Relaxed structures: SnGeSeTe

One point defect at a time was put into SnGeSeTe: Te-on-Se antisite; Sn vacancy; Cu interstitial. The perfect cell has 28 atoms. Its lattice was held, and the atoms relaxed.

A neutral Te-on-Se antisite in SnGeSeTe (R3m), 28-atom cell, relaxed in PBE (GPAW):
{"group": "R3", "cell": {"a": 11.219, "c": 21.699}, "sites": [["Ge", "3a", 0, 0, 0.282], ["Ge", "9b", 0.0505, 0.242, 0.9499], ["Ge", "9b", 0.1435, 0.7142, 0.2834], ["Se", "9b", 0.0458, 0.2364, 0.7044], ["Se", "9b", 0.1426, 0.7127, 0.0382], ["Sn", "3a", 0, 0, 0.7732], ["Sn", "9b", 0.0458, 0.2375, 0.4401], ["Sn", "9b", 0.1341, 0.7166, 0.7764], ["Te", "3a", 0, 0, 0.0358], ["Te", "3a", 0, 0, 0.5473], ["Te", "9b", 0.0506, 0.2376, 0.2127], ["Te", "9b", 0.146, 0.7171, 0.5487]]}

A neutral Sn vacancy in SnGeSeTe (R3m), 28-atom cell, relaxed in PBE (GPAW):
{"group": "R3", "cell": {"a": 11.219, "c": 21.699}, "sites": [["Ge", "3a", 0, 0, 0.427], ["Ge", "9b", 0.0339, 0.2407, 0.0976], ["Ge", "9b", 0.1325, 0.7018, 0.4245], ["Se", "3a", 0, 0, 0.1817], ["Se", "9b", 0.0498, 0.2558, 0.8439], ["Se", "9b", 0.1369, 0.7102, 0.1817], ["Sn", "9b", 0.0514, 0.2423, 0.5843], ["Sn", "9b", 0.1459, 0.7203, 0.9166], ["Te", "3a", 0, 0, 0.6886], ["Te", "9b", 0.0534, 0.2405, 0.3588], ["Te", "9b", 0.1468, 0.7197, 0.6881]]}

A neutral Cu interstitial in SnGeSeTe (R3m), 28-atom cell, relaxed in PBE (GPAW):
29
Lattice="2.1203 -6.1207 7.2331 6.3608 -1.2241 -7.2331 4.2405 4.8965 7.2331" pbc="T T T"
Se 6.354 -1.208 -1.795
Ge 6.369 -3.575 0.072
Ge 4.272 -0.061 0.078
Ge 8.499 0.034 0.075
Te 6.446 -6.054 1.61
Te 4.217 -2.478 1.617
Te 8.426 -2.396 1.632
Te 2.149 1.244 1.567
Te 10.592 1.271 1.573
Te 6.363 1.178 1.672
Sn 4.153 -4.93 3.847
Sn 10.624 -1.143 3.843
Sn 8.553 -4.885 3.887
Sn 2.115 -1.188 3.916
Sn 6.307 -1.182 3.889
Sn 4.3 2.436 3.907
Sn 8.496 2.557 3.862
Se 6.329 -3.715 5.258
Se 2.107 -3.647 5.407
Se 10.583 -3.592 5.433
Se 8.453 0.018 5.422
Se 6.347 3.672 5.424
Se 4.2 0.019 5.456
Ge 8.916 -2.138 6.962
Ge 2.194 -6.066 7.281
Ge 4.154 -2.373 7.31
Ge 6.354 1.252 7.274
Cu 6.903 -3.343 7.573
Te 6.259 -1.149 8.863
